Relaxed structures from a DFT study of interstitial Ta in Ge (Fd-3m)

They can include metastable forms and reference structures, such as a clean host or a free molecule. Learned potentials proposed many of the starting structures, and made any amorphous part.

A periodic cell (Ge54Ta, charge +3), relaxed in HSE06:
55
Lattice="8.5147 -8.5147 0 8.5147 0 8.5147 0 -8.5147 8.5147" pbc="T T T"
Ge 7.781 -6.381 2.144
Ge 4.953 -3.562 2.123
Ge 2.135 -0.734 2.144
Ge 3.543 -4.973 3.543
Ge 9.222 -10.627 3.597
Ge 6.405 -7.807 3.599
Ge 2.128 -3.571 4.949
Ge 7.781 -3.555 4.947
Ge 4.96 -0.732 4.946
Ge 7.798 -9.233 4.996
Ge 4.945 -6.389 4.95
Ge 10.618 -6.413 4.999
Ge 9.229 -13.441 6.415
Ge 6.38 -10.646 6.4
Ge 12.015 -10.623 6.362
Ge 3.586 -7.8 6.414
Ge 9.208 -7.824 6.424
Ge 6.408 -5.019 6.362
Ge 4.96 -3.557 7.648
Ge 7.774 -12.079 7.825
Ge 4.948 -9.253 7.824
Ge 10.626 -9.24 7.815
Ge 2.04 -6.471 7.787
Ge 7.792 -6.407 7.814
Ge 13.471 -6.383 7.827
Ge 10.649 -3.562 7.829
Ge 7.839 -0.681 7.803
Ge 12.057 -13.499 9.092
Ge 6.371 -13.492 9.246
Ge 3.539 -10.659 9.246
Ge 14.873 -10.659 9.165
Ge 9.208 -10.647 9.225
Ge 6.386 -7.825 9.222
Ge 12.023 -7.805 9.215
Ge 9.22 -5.005 9.217
Ge 9.203 -16.341 9.307
Ge 10.579 -12.065 10.687
Ta 13.457 -12.086 10.685
Ge 7.779 -9.251 10.651
Ge 13.452 -9.134 10.677
Ge 4.966 -6.456 10.683
Ge 10.637 -6.39 10.654
Ge 7.886 -3.581 10.682
Ge 9.208 -7.822 12.031
Ge 12.025 -16.332 12.109
Ge 15.027 -13.591 12.113
Ge 9.212 -13.521 12.111
Ge 6.363 -10.667 12.059
Ge 11.968 -10.505 12.112
Ge 13.462 -12.085 13.512
Ge 10.528 -9.161 13.616
Ge 7.873 -6.5 13.618
Ge 14.828 -16.364 14.944
Ge 12.033 -13.514 14.919
Ge 9.183 -10.719 14.944

A periodic cell (Ge54Ta, charge +2, net moment 1 μB), relaxed in HSE06:
55
Lattice="8.5147 -8.5147 0 8.5147 0 8.5147 0 -8.5147 8.5147" pbc="T T T"
Ge 7.781 -6.387 2.146
Ge 4.953 -3.563 2.13
Ge 2.128 -0.734 2.145
Ge 9.214 -10.643 3.582
Ge 6.388 -7.816 3.584
Ge 3.538 -4.978 3.55
Ge 7.785 -3.562 4.949
Ge 4.955 -0.729 4.95
Ge 7.791 -9.24 4.98
Ge 4.949 -6.394 4.955
Ge 10.627 -6.404 4.98
Ge 2.122 -3.565 4.953
Ge 9.237 -13.441 6.434
Ge 6.368 -10.659 6.381
Ge 12.018 -10.627 6.363
Ge 3.587 -7.791 6.436
Ge 9.209 -7.822 6.399
Ge 6.403 -5.014 6.364
Ge 4.956 -3.56 7.654
Ge 7.773 -12.067 7.825
Ge 4.961 -9.256 7.825
Ge 10.623 -9.235 7.801
Ge 2.071 -6.439 7.814
Ge 7.796 -6.409 7.801
Ge 13.46 -6.381 7.825
Ge 10.65 -3.572 7.825
Ge 7.818 -0.704 7.819
Ge 12.061 -13.49 9.128
Ge 6.37 -13.492 9.245
Ge 3.538 -10.661 9.246
Ge 14.868 -10.669 9.17
Ge 9.207 -10.632 9.225
Ge 6.397 -7.825 9.223
Ge 12.016 -7.807 9.217
Ge 9.221 -5.014 9.218
Ge 9.204 -16.34 9.293
Ta 13.468 -12.077 10.689
Ge 10.576 -12.029 10.686
Ge 7.789 -9.24 10.658
Ge 13.427 -9.147 10.671
Ge 4.996 -6.456 10.681
Ge 10.63 -6.4 10.659
Ge 7.877 -3.611 10.677
Ge 12.036 -16.331 12.094
Ge 15.056 -13.634 12.101
Ge 9.214 -13.509 12.093
Ge 6.368 -10.662 12.064
Ge 11.922 -10.48 12.1
Ge 9.21 -7.821 12.068
Ge 13.463 -12.083 13.455
Ge 10.544 -9.164 13.642
Ge 7.867 -6.488 13.642
Ge 12.047 -13.5 14.899
Ge 14.829 -16.37 14.958
Ge 9.178 -10.718 14.954

A periodic cell (Ge54Ta, charge +1), relaxed in HSE06:
55
Lattice="8.5147 -8.5147 0 8.5147 0 8.5147 0 -8.5147 8.5147" pbc="T T T"
Ge 7.779 -6.361 2.13
Ge 4.985 -3.571 2.129
Ge 2.105 -0.713 2.161
Ge 9.215 -10.648 3.597
Ge 6.383 -7.802 3.552
Ge 3.55 -4.971 3.553
Ge 7.793 -9.212 4.977
Ge 4.967 -6.387 4.96
Ge 10.59 -6.273 4.987
Ge 2.137 -3.561 4.973
Ge 7.827 -3.536 4.975
Ge 5.055 -0.811 4.967
Ge 9.221 -13.488 6.392
Ge 6.374 -10.655 6.385
Ge 12.064 -10.644 6.391
Ge 3.545 -7.809 6.375
Ge 9.239 -7.791 6.377
Ge 6.391 -4.963 6.374
Ge 13.458 -6.357 7.695
Ge 7.793 -12.073 7.78
Ge 4.964 -9.225 7.778
Ge 10.657 -9.208 7.776
Ge 2.133 -6.388 7.782
Ge 7.805 -6.388 7.774
Ge 4.967 -3.555 7.782
Ge 10.557 -3.458 8.005
Ge 7.851 -0.762 7.982
Ge 6.365 -13.494 9.181
Ge 12.042 -13.464 9.193
Ge 9.233 -10.645 9.178
Ge 6.416 -7.836 9.182
Ge 12.081 -7.785 9.18
Ge 9.256 -16.26 9.281
Ge 14.84 -10.684 9.284
Ge 3.601 -10.592 9.295
Ge 9.177 -5.024 9.286
Ge 4.973 -6.398 10.489
Ge 10.637 -12.051 10.603
Ge 7.823 -9.241 10.597
Ge 13.459 -9.199 10.645
Ge 10.668 -6.407 10.641
Ge 7.802 -3.548 10.673
Ge 12.108 -16.33 12.004
Ge 14.891 -13.536 12.016
Ge 9.22 -13.437 12.037
Ge 6.442 -10.665 12.029
Ge 12.023 -10.637 12.041
Ge 9.245 -7.858 12.03
Ta 13.468 -14.904 13.536
Ge 13.397 -12.003 13.493
Ge 10.632 -9.244 13.49
Ge 7.9 -6.478 13.489
Ge 15.088 -16.515 14.877
Ge 11.85 -13.25 14.918
Ge 9.213 -10.63 14.948

A periodic cell (Ge54Ta, net moment 1 μB), relaxed in HSE06:
55
Lattice="8.5147 -8.5147 0 8.5147 0 8.5147 0 -8.5147 8.5147" pbc="T T T"
Ge 4.969 -3.571 2.098
Ge 7.789 -6.346 2.15
Ge 2.074 -0.685 2.163
Ge 3.55 -4.967 3.548
Ge 9.205 -10.642 3.605
Ge 6.392 -7.813 3.555
Ge 5.067 -0.862 4.891
Ge 7.795 -9.213 5.006
Ge 4.97 -6.389 4.954
Ge 2.135 -3.558 4.974
Ge 7.841 -3.562 4.961
Ge 10.738 -6.218 5.075
Ge 9.22 -13.498 6.383
Ge 6.348 -10.7 6.362
Ge 12.079 -10.639 6.377
Ge 3.55 -7.812 6.378
Ge 9.282 -7.761 6.354
Ge 6.394 -4.967 6.376
Ge 13.336 -6.232 7.716
Ge 7.794 -12.078 7.779
Ge 4.964 -9.251 7.768
Ge 10.667 -9.204 7.77
Ge 2.137 -6.385 7.785
Ge 7.831 -6.382 7.765
Ge 4.96 -3.56 7.783
Ge 7.777 -0.694 7.923
Ge 10.4 -3.294 8.034
Ge 6.439 -7.855 9.145
Ge 6.362 -13.499 9.18
Ge 12.066 -13.491 9.21
Ge 9.26 -10.666 9.169
Ge 12.086 -7.778 9.181
Ge 9.224 -16.252 9.261
Ge 14.828 -10.657 9.267
Ge 3.559 -10.562 9.306
Ge 9.153 -4.98 9.297
Ge 5.013 -6.443 10.486
Ge 10.654 -12.07 10.62
Ge 7.843 -9.256 10.577
Ge 10.67 -6.388 10.615
Ge 13.442 -9.21 10.662
Ge 7.766 -3.522 10.681
Ge 12.177 -16.426 11.971
Ge 14.977 -13.61 11.991
Ge 6.466 -10.714 11.988
Ge 9.294 -7.876 11.994
Ge 9.282 -13.477 12.09
Ge 12.061 -10.699 12.092
Ge 7.953 -6.485 13.424
Ta 13.494 -14.941 13.487
Ge 10.66 -9.255 13.477
Ge 13.333 -12.147 13.585
Ge 15.017 -16.448 14.842
Ge 9.123 -10.54 14.912
Ge 11.791 -13.198 15.182

A periodic cell (Ge54Ta, charge -1), relaxed in HSE06:
55
Lattice="8.5147 -8.5147 0 8.5147 0 8.5147 0 -8.5147 8.5147" pbc="T T T"
Ge 4.929 -3.585 2.139
Ge 7.757 -6.401 2.169
Ge 2.102 -0.767 2.17
Ge 9.153 -10.656 3.624
Ge 6.389 -7.882 3.623
Ge 3.51 -5.015 3.565
Ge 7.797 -3.587 4.943
Ge 4.944 -6.435 4.961
Ge 2.089 -3.583 4.964
Ge 4.935 -0.758 4.959
Ge 7.927 -9.114 5.113
Ge 9.634 -7.43 6.035
Ge 6.381 -10.602 6.347
Ge 12.001 -10.664 6.386
Ge 6.415 -5.051 6.356
Ge 9.227 -13.455 6.492
Ge 3.574 -7.743 6.54
Ge 10.581 -9.106 7.627
Ge 7.95 -6.476 7.62
Ge 4.899 -3.673 7.704
Ge 7.727 -12.042 7.815
Ge 4.975 -9.281 7.83
Ge 13.4 -6.431 7.848
Ge 2.078 -6.396 7.949
Ge 10.556 -3.612 7.862
Ge 7.66 -0.824 7.962
Ge 9.184 -10.498 9.072
Ge 6.6 -7.927 9.051
Ge 6.34 -13.513 9.236
Ge 3.51 -10.691 9.238
Ge 12.007 -7.907 9.248
Ge 9.13 -5.047 9.247
Ge 9.148 -16.393 9.303
Ge 12.152 -13.588 9.306
Ge 14.707 -10.874 9.31
Ge 5.222 -6.644 10.461
Ge 10.529 -11.77 10.553
Ge 7.833 -9.26 10.655
Ge 10.6 -6.443 10.663
Ge 13.374 -9.28 10.784
Ge 7.769 -3.663 10.76
Ta 13.239 -12.278 11.193
Ge 9.246 -13.369 11.932
Ge 12.161 -16.341 11.963
Ge 15.031 -13.832 12.105
Ge 6.37 -10.68 12.062
Ge 9.179 -7.817 12.143
Ge 11.692 -10.391 12.212
Ge 11.525 -14.042 12.537
Ge 13.298 -11.999 13.662
Ge 7.829 -6.494 13.694
Ge 10.492 -9.089 13.77
Ge 14.81 -16.42 15.009
Ge 11.866 -13.631 14.955
Ge 9.102 -10.703 15.015

A periodic cell (Ge54Ta, charge -3), relaxed in HSE06:
55
Lattice="8.5147 -8.5147 0 8.5147 0 8.5147 0 -8.5147 8.5147" pbc="T T T"
Ge 7.781 -6.341 2.129
Ge 4.993 -3.518 2.08
Ge 2.177 -0.802 2.14
Ge 6.38 -7.808 3.543
Ge 3.537 -4.939 3.5
Ge 9.175 -10.662 3.576
Ge 10.376 -6.38 4.657
Ge 4.968 -6.343 4.929
Ge 7.737 -9.252 4.997
Ge 2.131 -3.543 4.976
Ge 7.728 -3.372 4.954
Ge 5.176 -0.443 5.134
Ge 9.146 -13.519 6.345
Ge 12.128 -10.553 6.313
Ge 9.197 -7.793 6.348
Ge 6.269 -10.709 6.354
Ge 3.556 -7.77 6.375
Ge 6.402 -4.923 6.36
Ge 11.453 -5.982 6.907
Ge 13.879 -6.628 7.588
Ge 10.677 -9.188 7.75
Ge 7.8 -12.027 7.769
Ge 5.016 -9.167 7.796
Ge 2.121 -6.351 7.778
Ge 7.861 -6.306 7.79
Ge 4.977 -3.489 7.755
Ge 8.22 -1.077 8.209
Ge 3.57 -10.662 9.132
Ge 12.178 -7.749 9.113
Ge 9.387 -4.794 9.071
Ge 6.384 -13.509 9.151
Ge 12.042 -13.393 9.181
Ge 9.244 -10.585 9.168
Ge 6.403 -7.713 9.199
Ge 9.353 -16.275 9.362
Ge 14.9 -10.756 9.371
Ge 10.67 -6.344 10.513
Ge 10.654 -11.955 10.62
Ge 7.82 -9.163 10.593
Ge 4.979 -6.26 10.559
Ge 13.45 -9.235 10.653
Ge 7.817 -3.7 10.69
Ge 11.952 -16.209 11.893
Ge 9.087 -13.271 11.984
Ge 9.19 -7.682 12.019
Ge 6.322 -10.476 12.055
Ge 14.753 -13.312 12.177
Ge 12.087 -10.641 12.152
Ge 10.618 -9.113 13.396
Ta 13.243 -14.776 13.508
Ge 7.615 -6.594 13.618
Ge 12.888 -12.151 13.967
Ge 9.357 -10.645 14.866
Ge 15.406 -16.826 15.269
Ge 11.027 -12.054 15.888

A periodic cell (Ge54Ta, charge -2, net moment 1 μB), relaxed in HSE06:
55
Lattice="8.5147 -8.5147 0 8.5147 0 8.5147 0 -8.5147 8.5147" pbc="T T T"
Ge 7.767 -6.361 2.125
Ge 4.994 -3.518 2.085
Ge 2.168 -0.794 2.15
Ge 3.544 -4.929 3.509
Ge 9.183 -10.661 3.584
Ge 6.37 -7.815 3.55
Ge 10.407 -6.343 4.672
Ge 4.965 -6.346 4.931
Ge 7.721 -9.272 4.991
Ge 2.137 -3.539 4.98
Ge 7.73 -3.389 4.952
Ge 5.189 -0.477 5.125
Ge 12.13 -10.548 6.311
Ge 9.194 -7.79 6.32
Ge 9.158 -13.511 6.351
Ge 6.255 -10.726 6.368
Ge 3.552 -7.766 6.376
Ge 6.394 -4.922 6.356
Ge 11.489 -5.883 6.884
Ge 10.937 -3.503 7.478
Ge 13.882 -6.625 7.597
Ge 10.69 -9.161 7.738
Ge 7.803 -12.031 7.775
Ge 5.01 -9.164 7.787
Ge 2.117 -6.353 7.781
Ge 7.864 -6.303 7.768
Ge 4.972 -3.49 7.752
Ge 8.198 -1.065 8.207
Ge 12.192 -7.758 9.137
Ge 9.357 -4.809 9.094
Ge 6.386 -13.506 9.156
Ge 12.037 -13.392 9.172
Ge 3.582 -10.635 9.161
Ge 9.241 -10.568 9.158
Ge 6.416 -7.722 9.182
Ge 9.346 -16.275 9.356
Ge 14.884 -10.753 9.363
Ge 4.972 -6.279 10.522
Ge 10.689 -6.332 10.517
Ge 10.639 -11.965 10.609
Ge 7.823 -9.159 10.592
Ge 13.441 -9.265 10.684
Ge 7.822 -3.663 10.684
Ge 11.964 -16.215 11.894
Ge 9.075 -13.291 11.972
Ge 6.339 -10.488 12.047
Ge 9.204 -7.686 12.005
Ge 14.799 -13.379 12.13
Ge 12.043 -10.672 12.181
Ge 10.614 -9.111 13.407
Ta 13.281 -14.782 13.483
Ge 7.659 -6.59 13.618
Ge 12.908 -12.193 13.969
Ge 9.326 -10.631 14.862
Ge 15.401 -16.809 15.253

A periodic cell (Ge54Ta, charge +3, net moment 2 μB), relaxed in HSE06:
55
Lattice="8.5147 -8.5147 0 8.5147 0 8.5147 0 -8.5147 8.5147" pbc="T T T"
Ge 7.786 -6.386 2.137
Ge 4.967 -3.566 2.136
Ge 2.068 -0.766 2.084
Ge 9.223 -10.645 3.604
Ge 6.38 -7.8 3.554
Ge 3.554 -4.972 3.554
Ge 7.789 -9.212 4.961
Ge 4.967 -6.386 4.952
Ge 10.564 -6.365 4.979
Ge 2.143 -3.562 4.961
Ge 7.794 -3.558 4.965
Ge 4.985 -0.789 4.974
Ge 9.235 -13.456 6.413
Ge 12.035 -10.653 6.413
Ge 6.411 -10.637 6.412
Ge 3.558 -7.796 6.374
Ge 9.212 -7.833 6.412
Ge 6.377 -4.975 6.373
Ge 7.814 -12.055 7.809
Ge 4.965 -9.211 7.776
Ge 10.632 -9.235 7.809
Ge 2.144 -6.389 7.777
Ge 7.789 -6.385 7.776
Ge 13.478 -6.387 7.832
Ge 4.968 -3.562 7.776
Ge 10.559 -3.464 7.928
Ge 7.887 -0.792 7.926
Ge 9.243 -16.258 9.24
Ge 6.403 -13.465 9.221
Ge 12.035 -13.454 9.204
Ge 14.838 -10.663 9.24
Ge 3.61 -10.622 9.242
Ge 9.223 -10.645 9.237
Ge 6.413 -7.834 9.204
Ge 12.043 -7.825 9.222
Ge 9.206 -5.03 9.24
Ge 4.966 -6.387 10.532
Ge 10.639 -12.059 10.631
Ge 7.809 -9.229 10.631
Ge 7.864 -3.492 10.594
Ge 13.481 -9.207 10.651
Ge 10.662 -6.388 10.651
Ge 12.027 -16.359 11.971
Ge 9.213 -13.455 12.039
Ge 14.94 -13.446 11.973
Ge 6.414 -10.656 12.038
Ge 12.034 -10.633 12.039
Ge 9.236 -7.834 12.04
Ta 13.48 -14.902 13.53
Ge 13.464 -11.988 13.488
Ge 10.656 -9.213 13.48
Ge 7.884 -6.407 13.492
Ge 15.028 -16.447 14.932
Ge 11.938 -13.35 14.934
Ge 9.225 -10.642 14.86

A periodic cell (Ge54Ta, charge +1, net moment 2 μB), relaxed in HSE06:
55
Lattice="8.5147 -8.5147 0 8.5147 0 8.5147 0 -8.5147 8.5147" pbc="T T T"
Ge 7.797 -6.372 2.144
Ge 4.972 -3.556 2.131
Ge 2.07 -0.756 2.102
Ge 9.213 -10.652 3.599
Ge 6.386 -7.805 3.558
Ge 3.549 -4.968 3.554
Ge 4.995 -0.743 4.946
Ge 7.797 -9.215 4.981
Ge 4.965 -6.387 4.959
Ge 10.627 -6.352 4.993
Ge 2.14 -3.555 4.975
Ge 7.8 -3.554 4.956
Ge 9.221 -13.478 6.398
Ge 6.394 -10.653 6.406
Ge 12.065 -10.626 6.388
Ge 3.55 -7.806 6.382
Ge 9.238 -7.81 6.4
Ge 6.384 -4.969 6.381
Ge 7.809 -12.067 7.805
Ge 4.966 -9.227 7.783
Ge 10.647 -9.227 7.802
Ge 2.131 -6.386 7.783
Ge 7.804 -6.389 7.781
Ge 13.451 -6.35 7.83
Ge 4.96 -3.548 7.777
Ge 10.546 -3.472 7.894
Ge 7.843 -0.766 7.894
Ge 9.228 -16.275 9.243
Ge 6.394 -13.472 9.228
Ge 12.043 -13.466 9.197
Ge 9.233 -10.65 9.224
Ge 3.577 -10.63 9.243
Ge 6.41 -7.836 9.191
Ge 12.057 -7.814 9.223
Ge 14.847 -10.661 9.252
Ge 9.2 -5.007 9.254
Ge 4.972 -6.397 10.501
Ge 10.646 -12.066 10.631
Ge 7.813 -9.234 10.622
Ge 10.656 -6.397 10.645
Ge 7.822 -3.521 10.631
Ge 13.467 -9.216 10.657
Ge 12.041 -16.341 11.937
Ge 14.918 -13.491 11.987
Ge 6.406 -10.647 12.046
Ge 9.241 -7.838 12.043
Ge 9.239 -13.467 12.067
Ge 12.046 -10.655 12.064
Ta 13.5 -14.914 13.46
Ge 13.451 -12.014 13.504
Ge 10.651 -9.227 13.475
Ge 7.89 -6.426 13.47
Ge 9.202 -10.626 14.878
Ge 15.01 -16.393 14.953
Ge 11.98 -13.354 14.996

A periodic cell (Ge54Ta, charge +2, net moment 3 μB), relaxed in HSE06:
55
Lattice="8.5147 -8.5147 0 8.5147 0 8.5147 0 -8.5147 8.5147" pbc="T T T"
Ge 7.78 -6.391 2.145
Ge 4.953 -3.562 2.133
Ge 2.126 -0.734 2.145
Ge 9.215 -10.641 3.586
Ge 6.388 -7.819 3.585
Ge 3.542 -4.975 3.558
Ge 7.801 -9.231 4.985
Ge 4.955 -6.39 4.96
Ge 10.622 -6.407 4.984
Ge 2.127 -3.562 4.961
Ge 7.778 -3.564 4.961
Ge 4.95 -0.735 4.96
Ge 9.211 -13.447 6.404
Ge 6.399 -10.631 6.418
Ge 12.033 -10.643 6.393
Ge 3.584 -7.82 6.403
Ge 9.211 -7.819 6.414
Ge 6.387 -4.997 6.394
Ge 2.049 -6.468 7.747
Ge 7.856 -0.659 7.747
Ge 7.781 -12.071 7.832
Ge 4.959 -9.248 7.832
Ge 10.628 -9.238 7.808
Ge 7.793 -6.401 7.808
Ge 13.462 -6.391 7.832
Ge 4.953 -3.562 7.754
Ge 10.64 -3.568 7.832
Ge 11.972 -13.567 9.149
Ge 6.369 -13.493 9.248
Ge 3.538 -10.66 9.248
Ge 9.207 -10.635 9.226
Ge 14.964 -10.586 9.152
Ge 6.394 -7.82 9.227
Ge 12.027 -7.819 9.228
Ge 9.214 -5.005 9.228
Ge 9.211 -16.335 9.289
Ge 10.572 -12.07 10.649
Ge 7.778 -9.25 10.649
Ge 13.465 -9.186 10.648
Ge 4.959 -6.451 10.648
Ta 13.467 -12.077 10.66
Ge 10.643 -6.389 10.651
Ge 7.85 -3.567 10.651
Ge 9.211 -7.82 12.031
Ge 12.034 -16.334 12.098
Ge 9.207 -13.512 12.099
Ge 6.365 -10.664 12.072
Ge 14.965 -13.568 12.164
Ge 11.977 -10.579 12.163
Ge 13.47 -12.076 13.58
Ge 10.563 -9.173 13.561
Ge 7.858 -6.467 13.561
Ge 14.837 -16.334 14.917
Ge 12.024 -13.522 14.932
Ge 9.211 -10.708 14.918

A periodic cell (Ge54Ta, charge +3), relaxed in DD-RSH-CAM:
55
Lattice="8.5147 -8.5147 0 8.5147 0 8.5147 0 -8.5147 8.5147" pbc="T T T"
Ge 7.779 -6.379 2.148
Ge 4.953 -3.563 2.12
Ge 2.137 -0.736 2.147
Ge 3.544 -4.973 3.541
Ge 9.22 -10.626 3.598
Ge 6.405 -7.81 3.599
Ge 4.946 -6.389 4.948
Ge 2.13 -3.569 4.947
Ge 7.779 -3.557 4.945
Ge 4.959 -0.733 4.944
Ge 7.799 -9.233 4.999
Ge 10.616 -6.415 5.003
Ge 9.23 -13.437 6.414
Ge 6.378 -10.649 6.396
Ge 12.015 -10.623 6.362
Ge 3.588 -7.798 6.414
Ge 9.208 -7.825 6.429
Ge 6.408 -5.02 6.363
Ge 4.961 -3.556 7.648
Ge 7.773 -12.077 7.825
Ge 4.949 -9.254 7.824
Ge 10.627 -9.242 7.817
Ge 2.036 -6.474 7.788
Ge 7.791 -6.406 7.816
Ge 13.47 -6.382 7.827
Ge 10.65 -3.563 7.829
Ge 7.842 -0.679 7.804
Ge 12.054 -13.501 9.086
Ge 6.372 -13.492 9.245
Ge 3.538 -10.658 9.245
Ge 14.877 -10.656 9.16
Ge 9.211 -10.65 9.227
Ge 6.382 -7.822 9.224
Ge 12.024 -7.806 9.215
Ge 9.217 -5.002 9.218
Ge 9.203 -16.342 9.312
Ge 7.778 -9.252 10.649
Ge 10.584 -12.07 10.686
Ta 13.458 -12.085 10.685
Ge 13.455 -9.136 10.674
Ge 4.962 -6.452 10.682
Ge 10.638 -6.389 10.652
Ge 7.883 -3.577 10.68
Ge 9.208 -7.822 12.027
Ge 12.025 -16.329 12.11
Ge 15.03 -13.593 12.116
Ge 9.215 -13.52 12.111
Ge 6.362 -10.667 12.056
Ge 11.966 -10.501 12.114
Ge 13.46 -12.086 13.508
Ge 10.525 -9.16 13.621
Ge 7.875 -6.503 13.623
Ge 14.825 -16.367 14.944
Ge 12.034 -13.512 14.916
Ge 9.18 -10.723 14.944

A periodic cell (Ge54Ta, charge +2, net moment 1 μB), relaxed in DD-RSH-CAM:
55
Lattice="8.5147 -8.5147 0 8.5147 0 8.5147 0 -8.5147 8.5147" pbc="T T T"
Ge 7.78 -6.386 2.148
Ge 4.953 -3.563 2.128
Ge 2.13 -0.735 2.148
Ge 3.538 -4.977 3.548
Ge 9.212 -10.642 3.582
Ge 6.389 -7.818 3.584
Ge 7.784 -3.563 4.947
Ge 4.954 -0.73 4.947
Ge 7.792 -9.24 4.982
Ge 4.95 -6.393 4.952
Ge 10.626 -6.405 4.983
Ge 2.123 -3.564 4.951
Ge 9.238 -13.437 6.434
Ge 6.366 -10.661 6.378
Ge 12.018 -10.627 6.364
Ge 3.59 -7.788 6.437
Ge 9.209 -7.822 6.402
Ge 6.403 -5.014 6.365
Ge 4.957 -3.56 7.657
Ge 7.771 -12.065 7.825
Ge 4.962 -9.257 7.825
Ge 10.624 -9.235 7.802
Ge 2.067 -6.442 7.814
Ge 7.795 -6.409 7.802
Ge 13.459 -6.379 7.825
Ge 10.652 -3.574 7.826
Ge 7.822 -0.701 7.818
Ge 12.057 -13.493 9.124
Ge 6.371 -13.492 9.244
Ge 3.538 -10.66 9.245
Ge 14.873 -10.664 9.165
Ge 9.209 -10.634 9.225
Ge 6.395 -7.823 9.224
Ge 12.017 -7.808 9.217
Ge 9.219 -5.012 9.218
Ge 9.203 -16.341 9.298
Ta 13.468 -12.077 10.69
Ge 10.58 -12.033 10.685
Ge 7.79 -9.24 10.656
Ge 13.432 -9.151 10.668
Ge 4.991 -6.452 10.679
Ge 10.629 -6.4 10.658
Ge 7.873 -3.607 10.675
Ge 12.035 -16.328 12.094
Ge 15.057 -13.635 12.104
Ge 9.217 -13.51 12.094
Ge 6.368 -10.662 12.062
Ge 11.921 -10.479 12.103
Ge 9.21 -7.821 12.067
Ge 13.462 -12.084 13.453
Ge 10.543 -9.163 13.648
Ge 7.868 -6.49 13.649
Ge 12.048 -13.499 14.896
Ge 14.825 -16.372 14.958
Ge 9.177 -10.723 14.954

A periodic cell (Ge54Ta, charge +1), relaxed in DD-RSH-CAM:
55
Lattice="8.5147 -8.5147 0 8.5147 0 8.5147 0 -8.5147 8.5147" pbc="T T T"
Ge 7.777 -6.36 2.131
Ge 4.987 -3.573 2.13
Ge 2.1 -0.717 2.159
Ge 9.215 -10.649 3.6
Ge 6.384 -7.802 3.552
Ge 3.55 -4.971 3.553
Ge 7.793 -9.212 4.979
Ge 4.967 -6.387 4.958
Ge 10.595 -6.279 4.984
Ge 2.137 -3.561 4.975
Ge 7.829 -3.536 4.974
Ge 5.05 -0.805 4.965
Ge 9.219 -13.486 6.392
Ge 6.376 -10.658 6.385
Ge 12.063 -10.641 6.391
Ge 3.545 -7.809 6.373
Ge 9.242 -7.793 6.376
Ge 6.391 -4.963 6.372
Ge 13.459 -6.358 7.695
Ge 7.793 -12.073 7.783
Ge 4.965 -9.225 7.776
Ge 10.657 -9.207 7.779
Ge 2.134 -6.387 7.779
Ge 7.804 -6.39 7.771
Ge 4.965 -3.556 7.779
Ge 10.557 -3.458 8.012
Ge 7.851 -0.763 7.991
Ge 6.364 -13.496 9.18
Ge 12.042 -13.463 9.193
Ge 9.232 -10.645 9.179
Ge 6.415 -7.836 9.183
Ge 12.084 -7.784 9.179
Ge 9.258 -16.254 9.282
Ge 14.835 -10.686 9.286
Ge 3.606 -10.59 9.296
Ge 9.176 -5.029 9.286
Ge 4.972 -6.397 10.492
Ge 10.637 -12.051 10.603
Ge 7.823 -9.24 10.597
Ge 13.458 -9.197 10.646
Ge 10.669 -6.408 10.642
Ge 7.806 -3.544 10.67
Ge 12.101 -16.335 11.998
Ge 14.897 -13.53 12.01
Ge 9.222 -13.44 12.036
Ge 6.44 -10.663 12.029
Ge 12.025 -10.639 12.041
Ge 9.243 -7.857 12.031
Ta 13.469 -14.904 13.533
Ge 13.404 -12.009 13.489
Ge 10.631 -9.245 13.49
Ge 7.894 -6.473 13.488
Ge 15.086 -16.514 14.885
Ge 11.853 -13.252 14.921
Ge 9.212 -10.63 14.949

A periodic cell (Ge54Ta, net moment 1 μB), relaxed in DD-RSH-CAM:
55
Lattice="8.5147 -8.5147 0 8.5147 0 8.5147 0 -8.5147 8.5147" pbc="T T T"
Ge 4.971 -3.574 2.098
Ge 7.789 -6.346 2.152
Ge 2.066 -0.689 2.161
Ge 3.55 -4.966 3.549
Ge 9.204 -10.642 3.609
Ge 6.392 -7.813 3.555
Ge 5.064 -0.853 4.895
Ge 7.793 -9.212 5.007
Ge 4.97 -6.389 4.953
Ge 2.136 -3.558 4.976
Ge 7.842 -3.564 4.959
Ge 10.74 -6.228 5.067
Ge 9.217 -13.496 6.384
Ge 6.35 -10.702 6.36
Ge 12.078 -10.636 6.378
Ge 3.55 -7.812 6.377
Ge 9.284 -7.764 6.352
Ge 6.394 -4.967 6.375
Ge 13.344 -6.241 7.716
Ge 7.794 -12.078 7.781
Ge 4.966 -9.251 7.766
Ge 10.666 -9.203 7.772
Ge 2.138 -6.382 7.783
Ge 7.831 -6.384 7.762
Ge 4.958 -3.561 7.781
Ge 7.777 -0.696 7.936
Ge 10.401 -3.294 8.034
Ge 6.437 -7.853 9.147
Ge 6.364 -13.503 9.179
Ge 12.064 -13.489 9.211
Ge 9.259 -10.664 9.169
Ge 12.09 -7.781 9.181
Ge 9.226 -16.246 9.261
Ge 14.822 -10.66 9.268
Ge 3.564 -10.561 9.307
Ge 9.154 -4.984 9.297
Ge 5.009 -6.439 10.492
Ge 10.653 -12.068 10.618
Ge 7.842 -9.254 10.576
Ge 10.673 -6.389 10.615
Ge 13.442 -9.21 10.665
Ge 7.771 -3.516 10.677
Ge 12.165 -16.427 11.968
Ge 14.98 -13.6 11.987
Ge 6.464 -10.711 11.989
Ge 9.291 -7.873 11.995
Ge 9.285 -13.479 12.088
Ge 12.063 -10.701 12.09
Ge 7.945 -6.482 13.428
Ta 13.496 -14.941 13.487
Ge 10.661 -9.256 13.474
Ge 13.343 -12.15 13.576
Ge 15.017 -16.448 14.857
Ge 9.12 -10.536 14.909
Ge 11.797 -13.204 15.176
